SnGe2SiSe8 (P-4)

The starting structure is that of GeSe2 (I-42d), with 1/4 of the Ge replaced by Sn and 1/4 of the Ge replaced by Si in one ordered arrangement.

The geometry is from PBEsol (our DFT code, 420 eV cutoff) under symmetry constraints. Single-point runs followed with the hybrid HSE06 (VASP).

Computing times, on virtual CPUs of a shared AMD EPYC server
Method | k-points | One run
PBEsol (our DFT code) | 5×5×3 | 56 s on 1 CPU
LAK (VASP) | 5×5×3 | not given
LMBJ (VASP) | 5×5×3 | not given
HSE06 (VASP) | 3×3×2 | not given
sX-LDA (VASP) | 3×3×2 | not given
One run is the wall time to compute the 12-atom cell from scratch, at fixed geometry with those k-points, plus any analysis of its bands, orbitals and charges, which differs between methods.

For the thermal conductivity, force constants were fitted to randomly displaced supercells, with k-meshes of their own, for the phonons' Boltzmann equation with three-phonon, four-phonon and isotope scattering. The crystal is perfect, ordered and at its 0 K volume, and conduction and scattering by electrons are left out. With PBEsol, half of about 90 measured crystals came within a fifth and nine in ten within a factor of 1.7, not counting the softest and most anharmonic, for which no value is given. Heat that tunnels between modes is added, by Wigner's formula. Where vibrations are sensitive to thermal motion, as here, PBEsol has typically come out a sixth too low. A random alloy can conduct several times less than an ordered one, and tens of times less if its masses differ widely. A learned potential lacks long-range dipole forces, and is typically 10 to 25% from DFT.

Property | Method and value
Band gap (eV) | PBEsol gives 1.41, HSE06 gives 2.38
Formation energy (eV/atom) | PBEsol gives −0.281
Volume per atom (Å³) | PBEsol gives 27.49
Mean lattice thermal conductivity at 300 K (W/(m K)) | PBEsol gives 0.84

In PBEsol the gap is direct; the valence edge is mainly Se p; the conduction edge is mainly Se p and Ge s. The machine-learned potential PET-OMat-S disagrees on the mean lattice thermal conductivity at 300 K, giving 1.35 W/(m K).

At 0 K, PBEsol finds no imaginary vibration at the zone centre.

The crystal is tetragonal (P-4). Its primitive cell in extended XYZ format, in Å:
12
Lattice="5.8213 0 0 0 5.8213 0 0 0 9.7328" pbc="T T T"
Si 0 0 4.866
Ge 2.911 0 7.174
Ge 0 2.911 2.558
Se 4.476 1.4 1.331
Se 4.401 4.403 3.767
Se 4.421 4.476 8.402
Se 4.403 1.42 5.966
Se 1.419 4.401 5.966
Se 1.4 1.346 8.402
Se 1.42 1.419 3.767
Se 1.346 4.421 1.331
Sn 2.911 2.911 0